Ti2RhPtGe2 (P-6m2)

This crystal was derived from Ti2RhPtGa2 (P-6m2) by replacing Ga by Al, then replacing Al by Ge.

How was it computed?
We optimised the atoms and lattice with plane-wave PBEsol in our DFT code, keeping the symmetry. For comparison we relaxed it with the hybrid HSE06 (our DFT code), the machine-learned potential PET-OMat-S and rev-vdW-DF2 (VASP).

Computing times, on virtual CPUs of a shared AMD EPYC server
Method | k-points | One run
PBEsol (our DFT code) | 10×10×7 | 40 s on 1 CPU
rev-vdW-DF2 (VASP) | 10×10×7 | not given
r2SCAN (our DFT code) | 10×10×7 | 29 s on 1 CPU
OFR2 (VASP) | 10×10×7 | not given
HSE06 (our DFT code) | 8×8×6 | 2.1 min on 4 CPUs
RPA@r2SCAN (VASP) | n/a | not given
PET-OMat-S | n/a | under 1 s on 1 CPU
One run is the wall time to compute the 6-atom cell from scratch, at fixed geometry with those k-points, plus any analysis of its bands, orbitals and charges, which differs between methods. The RPA's time for a cell covers about twenty starts of its program, on the primitive cell and several k-meshes, which count as one run.

HSE06 tends to make a metal's bands too wide and its moments too large, so a GGA is often nearer to measurement. The density of states is a broadened average over interpolated bands, and can be 20% or more from the value at the Fermi level itself.

Where are the atoms?
The crystal is hexagonal (P-6m2). Its primitive cell in extended XYZ format, in Å:
6
Lattice="-2.1627 3.7459 0 -2.1627 -3.7459 0 0 0 5.4436" pbc="T T T"
Ti 0 0 1.327
Ti 0 0 4.117
Ge -2.163 -1.249 2.722
Ge -2.163 1.249 0
Rh -2.163 -1.249 0
Pt -2.163 1.249 2.722

What does the calculation predict?
Formation energy (eV/atom): PBEsol gives −0.783, HSE06 gives −0.872, PET-OMat-S gives −0.731, rev-vdW-DF2 gives −0.733
Volume per atom (Å³): PBEsol gives 14.70, HSE06 gives 14.84, PET-OMat-S gives 15.27, rev-vdW-DF2 gives 15.09
Bulk modulus (GPa): PBEsol gives 188, HSE06 gives 189, PET-OMat-S gives 162
Density of states at E_F (states/eV per atom): PBEsol gives 0.63, HSE06 gives 0.44, rev-vdW-DF2 gives 0.66
Shear modulus (GPa): PBEsol gives 58, HSE06 gives 57, PET-OMat-S gives 47
Debye temperature from elasticity (K): PBEsol gives 327, HSE06 gives 326, PET-OMat-S gives 297

It has no band gap in PBEsol, and the states at the Fermi level are mainly Ti d. It has none in HSE06 either.

What is known of its stability?
At 0 K, PBEsol finds no imaginary vibration at the zone centre. The RPA's numerical error is about 5 meV per atom in a crystal with a clear gap and 15 in one without, or at times three times that, so it doesn't resolve smaller differences. In RPA@r2SCAN (VASP), at the PBEsol geometry and so with some strain energy, this crystal's formation energy from the elements is −0.747 eV/atom.